Relaxed structures: Fe5B2

Films of Fe5B2 with (100) faces were cut to different thicknesses. Each has the bulk's composition, and bare surfaces. The in-plane lattice was held at the bulk's, and all atoms relaxed.

Fe5B2 (Cmmm), spin-polarized, relaxed in r2SCAN:
{"group": "Cmmm", "cell": {"a": 2.899, "b": 16.396, "c": 2.864}, "sites": [["B", "4j", 0, 0.2804, 0.5], ["Fe", "2a", 0, 0, 0], ["Fe", "4i", 0, 0.1796, 0], ["Fe", "4j", 0, 0.4138, 0.5]]}

The (100) surface of Fe5B2 (Cmmm), 4.3 Å film, spin-polarized, relaxed in r2SCAN:
21
Lattice="16.3969 0 0 0 2.8638 0 0 0 15.8831" pbc="T T F"
B 3.638 1.432 6.493
B 12.759 1.432 6.493
Fe 5.217 0 6.567
Fe 8.198 0 6.551
Fe 11.18 0 6.567
Fe 1.54 1.432 6.552
Fe 14.857 1.432 6.552
Fe 0 0 7.942
Fe 2.961 0 7.942
Fe 13.435 0 7.942
B 4.646 1.432 7.942
Fe 6.808 1.432 7.942
Fe 9.589 1.432 7.942
B 11.751 1.432 7.942
Fe 5.217 0 9.316
Fe 8.198 0 9.332
Fe 11.18 0 9.316
Fe 1.54 1.432 9.331
Fe 14.857 1.432 9.331
B 3.638 1.432 9.39
B 12.759 1.432 9.39

The (100) surface of Fe5B2 (Cmmm), 4.3 Å film, spin-polarized, relaxed in PBEsol:
21
Lattice="15.9826 0 0 0 2.8083 0 0 0 15.8831" pbc="T T F"
Fe 1.373 1.404 6.535
B 3.454 1.404 6.497
B 12.529 1.404 6.497
Fe 14.61 1.404 6.535
Fe 4.987 0 6.594
Fe 7.991 0 6.576
Fe 10.995 0 6.594
Fe 0 0 7.942
Fe 2.8 0 7.942
Fe 13.182 0 7.942
B 4.476 1.404 7.942
Fe 6.613 1.404 7.942
Fe 9.369 1.404 7.942
B 11.507 1.404 7.942
Fe 4.987 0 9.289
Fe 7.991 0 9.307
Fe 10.995 0 9.289
Fe 1.373 1.404 9.348
Fe 14.61 1.404 9.348
B 3.454 1.404 9.386
B 12.529 1.404 9.386

The (100) surface of Fe5B2 (Cmmm), 5.8 Å film, spin-polarized, relaxed in r2SCAN:
28
Lattice="16.3969 0 0 0 2.8638 0 0 0 17.3246" pbc="T T F"
Fe 1.529 1.432 6.547
B 3.644 1.432 6.477
B 12.753 1.432 6.477
Fe 14.868 1.432 6.547
Fe 5.201 0 6.574
Fe 8.198 0 6.564
Fe 11.196 0 6.574
Fe 0 0 7.892
Fe 2.943 0 7.9
Fe 13.454 0 7.9
B 4.62 1.432 7.942
Fe 6.788 1.432 7.93
Fe 9.609 1.432 7.93
B 11.777 1.432 7.942
Fe 5.256 0 9.425
Fe 8.198 0 9.432
Fe 11.141 0 9.425
Fe 1.411 1.432 9.395
B 3.578 1.432 9.383
B 12.819 1.432 9.383
Fe 14.986 1.432 9.395
Fe 0 0 10.76
Fe 2.997 0 10.751
Fe 13.4 0 10.751
B 4.555 1.432 10.847
Fe 6.669 1.432 10.777
Fe 9.728 1.432 10.777
B 11.842 1.432 10.847

The (100) surface of Fe5B2 (Cmmm), 5.8 Å film, spin-polarized, relaxed in PBEsol:
28
Lattice="15.9826 0 0 0 2.8083 0 0 0 17.3246" pbc="T T F"
Fe 7.991 0 6.534
B 3.41 1.404 6.513
B 12.572 1.404 6.513
Fe 4.971 0 6.572
Fe 11.012 0 6.572
Fe 1.359 1.404 6.638
Fe 14.623 1.404 6.638
Fe 6.627 1.404 7.841
Fe 9.356 1.404 7.841
B 4.491 1.404 7.909
B 11.492 1.404 7.909
Fe 0 0 8.005
Fe 2.849 0 7.989
Fe 13.134 0 7.989
Fe 5.143 0 9.335
Fe 7.991 0 9.32
Fe 10.84 0 9.335
B 3.501 1.404 9.416
B 12.482 1.404 9.416
Fe 1.364 1.404 9.484
Fe 14.618 1.404 9.484
Fe 6.632 1.404 10.687
Fe 9.35 1.404 10.687
Fe 0 0 10.791
Fe 3.021 0 10.753
Fe 12.962 0 10.753
B 4.581 1.404 10.812
B 11.402 1.404 10.812

The (100) surface of Fe5B2 (Cmmm), 7.2 Å film, spin-polarized, relaxed in r2SCAN:
35
Lattice="16.3969 0 0 0 2.8638 0 0 0 18.7662" pbc="T T F"
B 3.615 1.432 6.491
B 12.782 1.432 6.491
Fe 5.173 0 6.558
Fe 8.198 0 6.576
Fe 11.224 0 6.558
Fe 1.528 1.432 6.572
Fe 14.869 1.432 6.572
Fe 0 0 7.932
Fe 2.941 0 7.945
Fe 13.456 0 7.945
B 4.63 1.432 7.925
Fe 6.787 1.432 7.917
Fe 9.61 1.432 7.917
B 11.767 1.432 7.925
Fe 5.258 0 9.383
Fe 8.198 0 9.383
Fe 11.139 0 9.383
Fe 1.416 1.432 9.383
B 3.618 1.432 9.383
B 12.779 1.432 9.383
Fe 14.981 1.432 9.383
Fe 0 0 10.834
Fe 2.941 0 10.821
Fe 13.456 0 10.821
B 4.63 1.432 10.841
Fe 6.787 1.432 10.85
Fe 9.61 1.432 10.85
B 11.767 1.432 10.841
Fe 5.173 0 12.208
Fe 8.198 0 12.19
Fe 11.224 0 12.208
Fe 1.528 1.432 12.194
Fe 14.869 1.432 12.194
B 3.615 1.432 12.275
B 12.782 1.432 12.275

The (100) surface of Fe5B2 (Cmmm), 7.2 Å film, spin-polarized, relaxed in PBEsol:
35
Lattice="15.9826 0 0 0 2.8083 0 0 0 18.7662" pbc="T T F"
B 3.452 1.404 6.493
B 12.53 1.404 6.493
Fe 5 0 6.608
Fe 7.991 0 6.596
Fe 10.983 0 6.608
Fe 1.394 1.404 6.55
Fe 14.588 1.404 6.55
Fe 0 0 7.929
B 4.491 1.404 7.925
Fe 6.623 1.404 7.932
Fe 9.359 1.404 7.932
B 11.492 1.404 7.925
Fe 2.827 0 7.965
Fe 13.155 0 7.965
Fe 5.074 0 9.383
Fe 7.991 0 9.383
Fe 10.909 0 9.383
Fe 1.329 1.404 9.383
B 3.471 1.404 9.383
B 12.511 1.404 9.383
Fe 14.654 1.404 9.383
Fe 0 0 10.837
Fe 2.827 0 10.801
Fe 13.155 0 10.801
B 4.491 1.404 10.841
Fe 6.623 1.404 10.835
Fe 9.359 1.404 10.835
B 11.492 1.404 10.841
Fe 5 0 12.158
Fe 7.991 0 12.17
Fe 10.983 0 12.158
Fe 1.394 1.404 12.216
Fe 14.588 1.404 12.216
B 3.452 1.404 12.273
B 12.53 1.404 12.273
